Relaxed structures from a DFT study of Zn on Nb's site in LiNbO3 (R3c)

They can include metastable forms and reference structures, such as a clean host or a free molecule. Learned potentials proposed many of the starting structures, and made any amorphous part.

A periodic cell (Li16Nb15O48Zn, atomic moments summing to 0.9 μB), relaxed in r2SCAN:
80
Lattice="-5.1376 -8.8986 0 -10.2753 0 0 -5.1376 -2.9662 -9.2559" pbc="T T T"
Li -12.834 -7.401 -9.229
Li -10.263 -2.992 -9.235
Nb -15.376 -5.871 -8.55
Nb -10.241 -5.943 -8.569
Nb -17.946 -10.355 -8.537
Nb -12.842 -10.383 -8.545
O -14.538 -10.564 -7.67
O -9.332 -10.396 -7.715
O -17.229 -8.804 -7.67
O -14.399 -7.262 -7.659
O -11.933 -6.132 -7.699
O -6.794 -6.086 -7.695
O -9.614 -4.389 -7.659
O -14.713 -4.346 -7.716
O -6.821 -2.9 -7.723
O -12.163 -8.844 -7.641
O -9.253 -7.267 -7.642
O -11.889 -2.85 -7.609
Li -12.836 -4.51 -7.095
Li -7.715 -4.454 -6.965
Li -15.371 -8.876 -6.947
Li -10.259 -8.851 -6.914
Zn -5.23 -2.685 -6.649
Nb -12.827 -7.399 -6.257
Nb -7.627 -7.407 -6.256
Nb -10.262 -2.951 -6.24
O -16.077 -10.313 -5.352
O -10.961 -10.128 -5.397
O -11.164 -7.497 -5.36
O -13.521 -5.789 -5.387
O -8.261 -5.805 -5.369
O -11.349 -4.279 -5.357
O -8.586 -3.167 -5.351
O -13.806 -8.754 -5.346
O -8.627 -8.714 -5.339
O -16.25 -7.585 -5.344
O -5.99 -4.43 -5.233
O -5.026 -3.511 -4.868
Li -7.63 -1.516 -4.673
Li -10.15 -5.992 -4.626
Li -7.604 -10.189 -4.491
Li -15.318 -6.043 -4.543
Nb -10.32 -8.942 -3.997
Nb -15.36 -8.918 -3.907
Nb -12.759 -4.617 -3.874
Nb -7.767 -4.477 -3.852
O -12.257 -2.92 -3.167
O -6.783 -9.089 -3.054
O -9.599 -7.317 -3.083
O -9.446 -4.622 -3.05
O -7.026 -2.91 -3.063
O -4.113 -1.357 -3.093
O -11.946 -9.073 -3.013
O -14.711 -7.372 -3.024
O -11.858 -5.916 -2.977
O -6.724 -5.805 -2.975
O -4.176 -4.729 -2.985
O -9.275 -1.385 -3.024
Li -5.104 -3.01 -2.695
Li -7.721 -7.451 -2.358
Li -10.314 -2.981 -2.271
Li -12.852 -7.485 -2.222
Nb -10.216 -6 -1.577
Nb -5.124 -5.952 -1.556
Nb -7.67 -1.484 -1.603
Nb -2.597 -1.486 -1.627
O -8.407 -8.848 -0.764
O -10.916 -4.428 -0.761
O -11.17 -1.704 -0.797
O -13.495 -8.842 -0.721
O -11.221 -7.335 -0.695
O -6.106 -7.336 -0.702
O -13.692 -6.115 -0.732
O -8.539 -6.107 -0.727
O -5.815 -4.426 -0.688
O -3.538 -2.866 -0.728
O -8.671 -2.85 -0.732
O -6.01 -1.66 -0.713
Li -10.251 -0.049 -0.076
Li -12.765 -4.443 -0.01

A periodic cell (Li16Nb15O48Zn, charge -2, atomic moments summing to 0.9 μB), relaxed in r2SCAN:
80
Lattice="-5.1376 -8.8986 0 -10.2753 0 0 -5.1376 -2.9662 -9.2559" pbc="T T T"
Li -15.413 -11.819 -9.223
Li -17.925 -7.448 -9.243
Li -12.881 -7.429 -9.229
Li -5.124 -2.997 -9.174
Nb -15.398 -5.917 -8.554
Nb -18.018 -10.386 -8.548
Nb -12.807 -10.404 -8.537
Nb -10.267 -5.936 -8.544
O -14.521 -10.576 -7.673
O -9.377 -10.526 -7.676
O -17.292 -8.828 -7.673
O -14.405 -7.318 -7.677
O -6.801 -6.112 -7.662
O -14.69 -4.425 -7.709
O -6.721 -2.875 -7.656
O -12.146 -8.878 -7.625
O -9.299 -7.303 -7.632
O -11.948 -6.118 -7.645
O -9.583 -4.411 -7.628
O -11.863 -2.836 -7.649
Li -15.404 -8.904 -6.95
Li -10.278 -8.981 -6.862
Li -12.909 -4.395 -6.901
Li -7.638 -4.449 -6.878
Zn -5.156 -2.974 -6.371
Nb -12.849 -7.408 -6.233
Nb -7.699 -7.421 -6.24
Nb -10.28 -2.957 -6.239
O -16.11 -10.322 -5.351
O -13.837 -8.786 -5.353
O -8.384 -5.868 -5.367
O -11.299 -4.323 -5.364
O -8.674 -8.761 -5.333
O -16.3 -7.589 -5.342
O -11.177 -7.562 -5.342
O -13.555 -5.891 -5.348
O -13.805 -3.155 -5.255
O -8.629 -3.123 -5.331
O -10.936 -10.284 -5.241
O -6.144 -4.318 -5.238
Li -7.692 -1.497 -4.656
Li -7.747 -10.377 -4.642
Li -10.255 -5.928 -4.58
Li -5.148 -5.909 -4.646
Nb -10.329 -8.949 -3.96
Nb -7.643 -4.451 -3.963
Nb -15.409 -8.899 -3.893
Nb -12.865 -4.438 -3.944
Li -5.142 -2.963 -3.685
O -9.594 -7.339 -3.058
O -11.871 -5.812 -3.051
O -9.378 -4.631 -3.066
O -6.813 -9.082 -3.027
O -11.967 -9.037 -2.979
O -14.731 -7.367 -3.02
O -6.735 -5.83 -2.982
O -4.262 -4.652 -3.037
O -12.158 -2.916 -3.028
O -7.018 -2.884 -3.036
O -9.289 -1.364 -3.024
O -4.135 -1.357 -3.023
Li -12.853 -7.396 -2.269
Li -7.729 -7.437 -2.305
Li -10.252 -2.999 -2.29
Nb -10.245 -5.952 -1.654
Nb -5.166 -5.895 -1.591
Nb -7.656 -1.493 -1.594
Nb -2.601 -1.522 -1.591
O -10.931 -4.392 -0.758
O -13.528 -8.851 -0.711
O -8.395 -8.868 -0.707
O -11.267 -7.276 -0.731
O -6.122 -7.31 -0.711
O -13.745 -6.101 -0.731
O -8.592 -6.135 -0.709
O -8.677 -2.857 -0.738
O -11.173 -1.668 -0.73
O -5.86 -4.435 -0.636
O -3.515 -2.872 -0.645
O -6.041 -1.62 -0.633

A periodic cell (Li16Nb15O48Zn, charge -3), relaxed in r2SCAN:
80
Lattice="-5.1376 -8.8986 0 -10.2753 0 0 -5.1376 -2.9662 -9.2559" pbc="T T T"
Li -12.891 -7.456 -9.251
Li -15.417 -11.81 -9.245
Li -17.924 -7.441 -9.233
Li -5.142 -2.978 -9.137
Nb -12.829 -10.402 -8.55
Nb -18.013 -10.387 -8.548
Nb -15.4 -5.915 -8.545
Nb -10.274 -5.931 -8.539
O -14.538 -10.565 -7.673
O -9.372 -10.505 -7.694
O -17.289 -8.824 -7.673
O -14.415 -7.313 -7.664
O -6.807 -6.105 -7.651
O -14.69 -4.425 -7.712
O -6.761 -2.865 -7.708
O -12.161 -8.856 -7.643
O -9.303 -7.301 -7.628
O -11.947 -6.096 -7.629
O -9.575 -4.405 -7.633
O -11.863 -2.838 -7.641
Li -10.301 -9.005 -6.862
Li -15.418 -8.911 -6.95
Li -12.921 -4.388 -6.867
Li -7.617 -4.424 -6.885
Zn -5.142 -2.975 -6.365
Nb -12.841 -7.418 -6.231
Nb -7.709 -7.42 -6.234
Nb -10.277 -2.967 -6.232
O -8.402 -5.883 -5.355
O -11.249 -4.344 -5.353
O -16.109 -10.324 -5.344
O -13.833 -8.793 -5.344
O -8.661 -8.78 -5.334
O -16.301 -7.588 -5.339
O -11.168 -7.578 -5.347
O -13.546 -5.91 -5.337
O -8.618 -3.115 -5.336
O -10.936 -10.291 -5.234
O -6.162 -4.324 -5.225
O -13.717 -3.187 -5.24
Li -5.136 -5.904 -4.664
Li -12.876 -1.515 -4.691
Li -7.681 -1.495 -4.657
Li -10.269 -5.94 -4.555
Nb -10.323 -8.971 -3.958
Nb -7.626 -4.455 -3.967
Nb -12.877 -4.377 -3.967
Nb -15.414 -8.895 -3.889
Li -5.139 -2.978 -3.758
O -9.586 -7.36 -3.066
O -11.852 -5.813 -3.061
O -9.381 -4.629 -3.068
O -6.808 -9.072 -3.015
O -11.964 -9.04 -2.971
O -14.726 -7.368 -3.017
O -6.74 -5.832 -2.967
O -4.266 -4.649 -3.033
O -12.128 -2.921 -2.976
O -7.024 -2.882 -3.028
O -9.295 -1.362 -3.014
O -4.132 -1.385 -3.028
Li -12.831 -7.371 -2.287
Li -7.755 -7.426 -2.28
Li -10.245 -3.01 -2.288
Nb -10.279 -5.938 -1.689
Nb -5.16 -5.885 -1.59
Nb -7.662 -1.493 -1.593
Nb -2.599 -1.525 -1.592
O -13.534 -8.852 -0.707
O -8.417 -8.859 -0.737
O -11.278 -7.28 -0.74
O -6.117 -7.299 -0.715
O -13.739 -6.087 -0.733
O -8.609 -6.138 -0.74
O -10.93 -4.391 -0.741
O -8.675 -2.861 -0.734
O -11.179 -1.656 -0.712
O -5.863 -4.427 -0.628
O -3.514 -2.867 -0.632
O -6.045 -1.616 -0.627

A periodic cell (Li38Nb37O114Zn, charge -3), relaxed in r2SCAN:
190
Lattice="7.7065 10.3818 4.6279 12.8441 -1.4831 -4.6279 -5.1376 11.8649 -4.6279" pbc="T T T"
Li 7.705 10.382 -9.067
O 8.404 8.923 -7.688
O 6.094 10.509 -7.688
O 8.622 11.716 -7.687
Li 5.245 8.921 -6.901
Li 10.204 8.978 -6.899
Li 7.675 13.246 -6.9
Nb 10.27 5.938 -6.241
Nb 2.577 10.386 -6.241
Zn 7.707 10.384 -6.234
Nb 10.276 14.824 -6.241
O 12.165 3.018 -5.374
O 9.278 4.56 -5.373
O 11.951 5.748 -5.375
O 6.793 5.754 -5.375
O 1.571 9.027 -5.374
O -0.9 10.206 -5.374
O 1.879 11.935 -5.374
O 12.173 11.906 -5.375
O 4.155 13.489 -5.375
O 11.965 14.655 -5.374
O 9.601 16.376 -5.374
O 11.857 17.926 -5.373
O 4.405 7.442 -5.35
O 9.594 7.435 -5.325
O 6.621 8.961 -5.322
O 11.905 8.994 -5.349
O 4.211 10.225 -5.323
O 9.482 10.155 -5.321
O 7.017 12.035 -5.321
O 9.317 13.491 -5.324
O 6.812 14.714 -5.349
Li 7.69 7.444 -4.665
Li 10.261 11.838 -4.665
Li 5.17 11.868 -4.666
Li 10.283 2.966 -4.614
Li 2.576 7.444 -4.6
Li 12.818 7.41 -4.599
Li -0.004 11.861 -4.614
Li 7.727 16.297 -4.6
Li 12.843 16.322 -4.614
Nb 12.892 4.455 -3.952
Nb -0.019 8.856 -3.952
Nb 5.272 8.905 -3.989
Nb 10.205 9.013 -3.99
Nb 7.644 13.231 -3.989
Nb 10.247 17.837 -3.952
Nb 10.287 -0.022 -3.897
Nb 7.704 4.462 -3.937
Nb 2.58 13.346 -3.937
Nb 12.836 13.341 -3.937
Nb -2.595 13.35 -3.897
Nb 15.428 17.82 -3.897
O 8.576 -0.167 -3.053
O 5.837 1.547 -3.051
O 10.954 1.561 -3.05
O 3.569 3.078 -3.056
O 8.691 3.101 -3.062
O 13.848 3.078 -3.054
O 6.027 4.278 -3.06
O 11.19 4.278 -3.071
O 13.549 5.989 -3.056
O 0.98 7.521 -3.056
O 11.321 7.554 -3.057
O -1.691 8.718 -3.054
O 3.45 8.669 -3.057
O 0.679 10.419 -3.071
O 16.103 10.452 -3.056
O -1.557 11.982 -3.05
O 13.834 11.981 -3.06
O 0.908 13.173 -3.062
O 16.295 13.182 -3.051
O -1.865 14.905 -3.053
O 3.26 14.89 -3.06
O 8.351 14.927 -3.058
O 13.522 14.875 -3.062
O 0.99 16.422 -3.052
O 16.41 16.411 -3.054
O 11.253 16.452 -3.072
O 3.449 17.62 -3.056
O 8.591 17.64 -3.056
O 13.724 17.606 -3.051
O 10.964 19.354 -3.053
O 3.261 5.954 -3.027
O 8.394 5.99 -3.046
O 6.123 7.505 -2.997
O 8.59 8.72 -3.019
O 13.766 8.748 -3.027
O 5.825 10.45 -3.018
O 10.992 10.45 -2.997
O 3.559 11.986 -3.045
O 8.706 11.98 -3.019
O 6.007 13.194 -2.997
O 11.168 13.175 -3.045
O 6.094 16.448 -3.027
Li 10.294 5.964 -2.354
Li 2.587 10.353 -2.354
Li 10.241 14.833 -2.354
Li 7.72 1.495 -2.313
Li 0.021 5.93 -2.301
Li 5.142 5.925 -2.294
Li 15.407 5.952 -2.3
Li 7.708 10.383 -2.304
Li 12.851 10.391 -2.293
Li 0.004 14.817 -2.314
Li 5.129 14.833 -2.294
Li 15.399 14.838 -2.313
Li 7.694 19.267 -2.3
Nb 12.767 7.427 -1.655
Nb 2.618 7.478 -1.656
Nb 7.737 16.243 -1.655
Nb 0.008 2.959 -1.606
Nb 5.14 2.961 -1.611
Nb 10.305 2.988 -1.629
Nb 7.704 7.416 -1.61
Nb 17.986 7.426 -1.606
Nb 0.004 11.831 -1.629
Nb 5.14 11.869 -1.61
Nb 10.279 11.863 -1.61
Nb 15.418 11.871 -1.611
Nb 2.563 16.317 -1.611
Nb 12.813 16.33 -1.628
Nb 5.128 20.763 -1.606
O 4.164 1.6 -0.754
O 9.582 4.525 -0.751
O 1.576 6.076 -0.755
O 14.504 7.228 -0.755
O 1.696 11.688 -0.751
O 17.085 11.707 -0.754
O 11.843 14.936 -0.751
O 1.872 17.843 -0.754
O 7.043 17.847 -0.755
O 4.14 19.384 -0.75
O 1.889 0.057 -0.728
O 1.695 2.794 -0.749
O 6.824 2.802 -0.743
O 4.462 4.514 -0.738
O 6.73 6.042 -0.717
O 11.85 6.044 -0.726
O 4.256 7.237 -0.72
O 9.387 7.25 -0.735
O 1.879 8.966 -0.727
O 7.021 8.956 -0.717
O 12.158 8.968 -0.72
O 17.286 8.971 -0.75
O 4.154 10.496 -0.735
O 9.287 10.503 -0.717
O 14.413 10.507 -0.738
O 19.559 10.508 -0.728
O 6.814 11.692 -0.716
O 11.956 11.708 -0.717
O 4.436 13.4 -0.717
O 9.582 13.405 -0.735
O 14.716 13.409 -0.743
O 1.583 14.94 -0.743
O 6.708 14.945 -0.72
O 4.247 16.129 -0.738
O 9.394 16.141 -0.727
O 1.674 20.586 -0.728
Li 7.714 4.446 0.006
Li 2.581 4.469 -0.014
Li 5.138 8.901 0.011
Li 10.276 8.899 0.011
Li 15.392 8.901 -0.014
Li 2.561 13.346 0.006
Li 7.708 13.35 0.011
Li 12.846 13.359 0.006
Li 5.148 17.78 -0.014
Nb 5.142 5.934 0.708
Nb 10.269 5.931 0.696
Nb 2.57 10.39 0.696
Nb 7.707 10.383 0.708
Nb 12.841 10.386 0.708
Nb 5.137 14.828 0.708
Nb 10.282 14.828 0.695
O 3.468 5.775 1.576
O 5.833 7.477 1.582
O 10.95 7.482 1.569
O 3.573 9.025 1.569
O 8.69 9.014 1.584
O 13.817 9.017 1.575
O 6.029 10.217 1.584
O 11.161 10.214 1.583
O 8.402 11.919 1.585
O 6.128 13.459 1.582
O 8.598 14.642 1.569
O 5.835 16.358 1.575
Li 7.705 7.404 2.34
Li 5.128 11.874 2.34
Li 10.289 11.872 2.34

A periodic cell (Li38Nb37O114Zn, charge -1, atomic moments summing to 1.7 μB), relaxed in r2SCAN:
190
Lattice="7.7065 10.3818 4.6279 12.8441 -1.4831 -4.6279 -5.1376 11.8649 -4.6279" pbc="T T T"
Li 7.708 10.386 -9.138
O 8.406 8.936 -7.697
O 6.11 10.499 -7.698
O 8.608 11.708 -7.703
Li 5.214 8.931 -6.917
Li 10.216 8.943 -6.913
Li 7.705 13.265 -6.917
Zn 7.71 10.38 -6.342
Nb 10.271 5.937 -6.231
Nb 2.577 10.383 -6.231
Nb 10.274 14.825 -6.231
O 12.165 3.021 -5.361
O 9.29 4.558 -5.36
O 11.953 5.749 -5.358
O 6.827 5.759 -5.358
O 4.496 7.494 -5.358
O 1.571 9.019 -5.36
O 6.671 8.98 -5.372
O 11.815 9.043 -5.359
O -0.896 10.201 -5.359
O 9.424 10.186 -5.363
O 1.873 11.922 -5.36
O 12.15 11.931 -5.361
O 7.016 11.973 -5.37
O 4.143 13.454 -5.36
O 6.81 14.608 -5.356
O 11.958 14.665 -5.358
O 9.595 16.376 -5.36
O 11.852 17.922 -5.361
O 9.587 7.444 -5.326
O 4.223 10.223 -5.322
O 9.31 13.478 -5.326
Li 10.281 2.956 -4.617
Li 2.586 7.429 -4.619
Li 7.71 7.443 -4.636
Li 12.824 7.423 -4.618
Li 5.162 11.848 -4.643
Li -0.01 11.866 -4.617
Li 10.249 11.854 -4.645
Li 7.711 16.294 -4.619
Li 12.852 16.324 -4.617
Nb 10.288 -0.031 -3.906
Nb 12.853 4.442 -3.92
Nb 7.713 4.451 -3.923
Nb -0.009 8.894 -3.92
Nb 5.168 8.915 -3.914
Nb 10.24 8.922 -3.92
Nb 2.569 13.341 -3.923
Nb 7.706 13.312 -3.916
Nb 12.839 13.35 -3.924
Nb -2.599 13.352 -3.906
Nb 10.277 17.808 -3.921
Nb 15.435 17.823 -3.906
O 3.567 3.091 -3.053
O 6.036 4.273 -3.051
O 11.275 7.544 -3.052
O 3.461 8.71 -3.052
O 16.092 10.44 -3.053
O 13.831 11.988 -3.05
O 16.303 13.171 -3.051
O 3.254 14.881 -3.05
O 8.384 14.892 -3.051
O 3.463 17.611 -3.054
O 8.588 -0.184 -3.045
O 5.827 1.541 -3.049
O 10.961 1.533 -3.045
O 8.699 3.08 -3.046
O 13.831 3.076 -3.035
O 11.174 4.264 -3.041
O 3.256 5.99 -3.048
O 8.394 5.989 -3.038
O 13.533 5.985 -3.045
O 0.987 7.533 -3.045
O 6.126 7.529 -3.019
O -1.681 8.728 -3.036
O 8.581 8.735 -3.032
O 13.735 8.721 -3.049
O 0.678 10.436 -3.041
O 5.848 10.443 -3.033
O 10.967 10.44 -3.02
O -1.58 11.987 -3.046
O 3.56 11.982 -3.039
O 8.691 11.962 -3.032
O 0.888 13.171 -3.047
O 6.026 13.174 -3.021
O 11.166 13.171 -3.04
O -1.881 14.9 -3.045
O 13.534 14.89 -3.046
O 0.992 16.429 -3.049
O 6.13 16.431 -3.048
O 11.269 16.443 -3.041
O 16.415 16.424 -3.045
O 8.6 17.624 -3.045
O 13.742 17.62 -3.048
O 10.972 19.337 -3.035
Li 7.706 1.476 -2.307
Li 0.003 5.93 -2.299
Li 5.137 5.927 -2.3
Li 10.284 5.934 -2.312
Li 15.413 5.935 -2.299
Li 2.567 10.374 -2.31
Li 7.71 10.381 -2.28
Li 12.849 10.382 -2.301
Li -0.003 14.835 -2.307
Li 5.136 14.833 -2.301
Li 10.273 14.837 -2.311
Li 15.421 14.831 -2.307
Li 7.706 19.278 -2.299
Nb 10.273 2.947 -1.618
Nb 0.001 2.959 -1.604
Nb 5.137 2.959 -1.604
Nb 2.574 7.423 -1.616
Nb 7.7 7.408 -1.602
Nb 12.831 7.417 -1.618
Nb 17.989 7.418 -1.604
Nb -0.014 11.875 -1.618
Nb 5.136 11.874 -1.604
Nb 10.286 11.862 -1.604
Nb 15.42 11.866 -1.605
Nb 2.565 16.319 -1.604
Nb 7.712 16.305 -1.617
Nb 12.863 16.32 -1.619
Nb 5.132 20.767 -1.604
O 1.886 0.057 -0.733
O 4.152 1.602 -0.745
O 1.686 2.796 -0.743
O 6.82 2.787 -0.733
O 4.457 4.511 -0.735
O 9.601 4.494 -0.737
O 6.718 6.045 -0.725
O 11.854 6.043 -0.736
O 1.581 6.052 -0.733
O 4.247 7.239 -0.729
O 9.386 7.234 -0.734
O 14.515 7.241 -0.733
O 1.876 8.957 -0.736
O 7.024 8.954 -0.721
O 12.158 8.958 -0.731
O 17.288 8.96 -0.742
O 4.141 10.5 -0.737
O 9.284 10.504 -0.722
O 14.415 10.502 -0.736
O 19.559 10.503 -0.733
O 1.662 11.685 -0.735
O 6.812 11.687 -0.72
O 11.955 11.695 -0.724
O 17.086 11.692 -0.743
O 4.446 13.405 -0.726
O 9.594 13.41 -0.737
O 14.728 13.411 -0.735
O 1.572 14.946 -0.735
O 6.715 14.948 -0.731
O 11.857 14.966 -0.737
O 4.248 16.131 -0.734
O 9.389 16.144 -0.734
O 1.882 17.849 -0.745
O 7.021 17.85 -0.734
O 4.147 19.389 -0.743
O 1.676 20.586 -0.731
Li 2.576 4.449 0.011
Li 7.713 4.442 0.011
Li 5.137 8.901 0.014
Li 10.275 8.896 0.013
Li 15.411 8.903 0.01
Li 2.561 13.346 0.011
Li 7.711 13.348 0.013
Li 12.849 13.357 0.011
Li 5.136 17.792 0.011
Nb 5.133 5.93 0.71
Nb 10.279 5.929 0.702
Nb 2.566 10.379 0.702
Nb 7.707 10.381 0.713
Nb 12.849 10.377 0.71
Nb 5.14 14.836 0.709
Nb 10.276 14.835 0.702
O 3.458 5.76 1.581
O 5.823 7.474 1.581
O 10.962 7.471 1.578
O 3.56 9.018 1.578
O 8.696 9.013 1.583
O 13.833 9.012 1.582
O 6.027 10.208 1.583
O 11.167 10.201 1.58
O 8.398 11.922 1.583
O 6.132 13.467 1.581
O 8.599 14.653 1.577
O 5.83 16.37 1.581
Li 7.707 7.406 2.328
Li 5.132 11.869 2.329
Li 10.284 11.868 2.328

A periodic cell (Li38Nb37O114Zn, charge +1), relaxed in r2SCAN:
190
Lattice="7.7065 10.3818 4.6279 12.8441 -1.4831 -4.6279 -5.1376 11.8649 -4.6279" pbc="T T T"
O 5.917 10.391 -7.838
O 8.499 8.911 -7.704
O 8.607 11.791 -7.7
Li 10.33 8.838 -7.072
Li 5.046 8.885 -6.994
Li 7.739 13.371 -6.984
Zn 7.562 10.393 -6.887
Nb 10.265 5.948 -6.247
Nb 2.555 10.399 -6.237
Nb 10.279 14.821 -6.232
O 12.149 3.035 -5.357
O 4.564 7.547 -5.376
O 9.582 7.568 -5.381
O 1.566 9.019 -5.354
O 11.709 9.089 -5.37
O -0.903 10.208 -5.35
O 4.229 10.196 -5.351
O 9.275 13.451 -5.358
O 6.812 14.504 -5.377
O 9.286 4.599 -5.346
O 6.845 5.778 -5.337
O 11.927 5.78 -5.339
O 1.855 11.918 -5.343
O 12.131 11.952 -5.342
O 4.127 13.425 -5.347
O 11.952 14.668 -5.344
O 9.587 16.365 -5.35
O 11.849 17.916 -5.345
O 6.889 9.274 -5.195
O 7.053 11.624 -5.206
O 7.676 10.386 -4.66
Li 10.272 2.978 -4.633
Li 2.573 7.413 -4.636
Li 12.871 7.413 -4.643
Li 7.739 7.451 -4.577
Li 5.101 11.811 -4.562
Li -0.028 11.865 -4.62
Li 7.694 16.282 -4.628
Li 12.856 16.337 -4.621
Li 10.347 12.046 -4.472
Nb 10.209 -0.001 -3.959
Nb 7.703 4.442 -3.914
Nb 12.83 4.445 -3.909
Nb 10.345 8.744 -3.858
Nb 0.015 8.902 -3.921
Nb 5.065 8.899 -3.876
Nb 2.549 13.349 -3.913
Nb -2.59 13.372 -3.925
Nb 7.713 13.385 -3.892
Nb 12.868 13.378 -3.916
Nb 10.277 17.773 -3.903
Nb 15.435 17.82 -3.922
O 8.53 -0.165 -3.061
O 5.803 1.542 -3.061
O 3.564 3.1 -3.057
O 3.252 6.014 -3.052
O 6.133 7.555 -3.053
O -1.675 8.701 -3.056
O 13.681 8.696 -3.06
O 10.877 10.429 -3.136
O 16.061 10.441 -3.054
O 13.827 11.99 -3.053
O -1.869 14.91 -3.051
O 3.24 14.884 -3.05
O 3.464 17.608 -3.051
O 10.968 1.475 -3.017
O 8.706 3.058 -3.048
O 13.838 3.094 -3.039
O 11.165 4.233 -3.025
O 6.036 4.275 -3.046
O 8.401 5.968 -3.029
O 13.527 5.979 -3.025
O 11.264 7.422 -2.996
O 0.978 7.528 -3.034
O 3.401 8.738 -3.029
O 8.631 8.672 -3.043
O 0.649 10.441 -3.015
O 5.731 10.433 -2.989
O -1.617 11.985 -3.035
O 3.526 11.997 -3.018
O 8.731 12.015 -3.046
O 0.857 13.174 -3.034
O 6.034 13.158 -3.031
O 11.192 13.183 -3.034
O 16.293 13.177 -3.045
O 8.41 14.89 -3.029
O 13.557 14.919 -3.031
O 0.992 16.438 -3.048
O 6.141 16.41 -3.048
O 11.292 16.444 -3.017
O 16.407 16.43 -3.042
O 8.596 17.61 -3.037
O 13.758 17.656 -3.022
O 10.922 19.334 -3.034
Li 7.692 10.37 -2.435
Li 7.666 1.478 -2.306
Li -0.019 5.936 -2.3
Li 5.133 5.936 -2.306
Li 15.418 5.911 -2.3
Li 2.527 10.398 -2.272
Li 12.817 10.375 -2.331
Li 5.128 14.826 -2.298
Li 10.301 14.842 -2.279
Li 15.437 14.834 -2.298
Li -0.001 14.856 -2.308
Li 7.705 19.277 -2.301
Li 10.26 5.848 -2.238
Nb 10.243 2.905 -1.622
Nb -0.011 2.979 -1.616
Nb 5.124 2.963 -1.607
Nb 2.547 7.401 -1.589
Nb 7.702 7.402 -1.597
Nb 12.893 7.391 -1.561
Nb 17.957 7.416 -1.613
Nb -0.038 11.914 -1.617
Nb 5.119 11.87 -1.579
Nb 10.261 11.857 -1.6
Nb 15.388 11.863 -1.611
Nb 2.568 16.328 -1.605
Nb 7.695 16.327 -1.589
Nb 12.894 16.32 -1.608
Nb 5.14 20.762 -1.616
O 1.889 0.068 -0.759
O 1.675 2.801 -0.755
O 17.237 8.974 -0.812
O 19.53 10.517 -0.763
O 11.956 11.661 -0.773
O 17.073 11.712 -0.755
O 4.145 19.392 -0.758
O 1.669 20.575 -0.759
O 4.145 1.601 -0.744
O 6.811 2.782 -0.742
O 4.445 4.511 -0.738
O 9.625 4.46 -0.724
O 1.556 6.042 -0.724
O 6.706 6.043 -0.736
O 11.871 6.031 -0.711
O 4.234 7.24 -0.737
O 9.382 7.206 -0.723
O 14.556 7.244 -0.713
O 7.019 8.947 -0.74
O 12.144 8.935 -0.748
O 1.866 8.953 -0.728
O 4.107 10.516 -0.702
O 9.286 10.487 -0.737
O 14.411 10.493 -0.738
O 1.609 11.672 -0.715
O 6.802 11.695 -0.726
O 4.432 13.422 -0.724
O 9.607 13.403 -0.722
O 14.722 13.418 -0.735
O 1.568 14.951 -0.736
O 6.712 14.957 -0.723
O 11.868 14.997 -0.719
O 4.248 16.146 -0.731
O 9.386 16.142 -0.732
O 1.879 17.851 -0.735
O 7.009 17.863 -0.731
Li 7.708 4.438 0.005
Li 2.563 4.451 0.012
Li 5.126 8.898 0.009
Li 10.268 8.88 0.016
Li 15.402 8.899 0.021
Li 2.553 13.343 0.005
Li 12.835 13.346 0.001
Li 7.701 13.353 0.013
Li 5.134 17.808 0.012
Nb 5.126 5.926 0.708
Nb 10.285 5.922 0.718
Nb 2.543 10.369 0.72
Nb 7.697 10.378 0.689
Nb 12.836 10.376 0.699
Nb 5.12 14.841 0.71
Nb 10.269 14.847 0.713
O 3.454 5.753 1.59
O 5.803 7.475 1.57
O 10.964 7.464 1.582
O 3.535 9.002 1.578
O 8.691 9.022 1.577
O 13.81 9.012 1.585
O 6.027 10.194 1.573
O 11.156 10.197 1.561
O 8.373 11.918 1.58
O 6.122 13.482 1.574
O 8.594 14.665 1.576
O 5.804 16.383 1.611
Li 7.684 7.427 2.319
Li 5.131 11.863 2.296
Li 10.262 11.854 2.326
Li 7.683 10.391 4.32
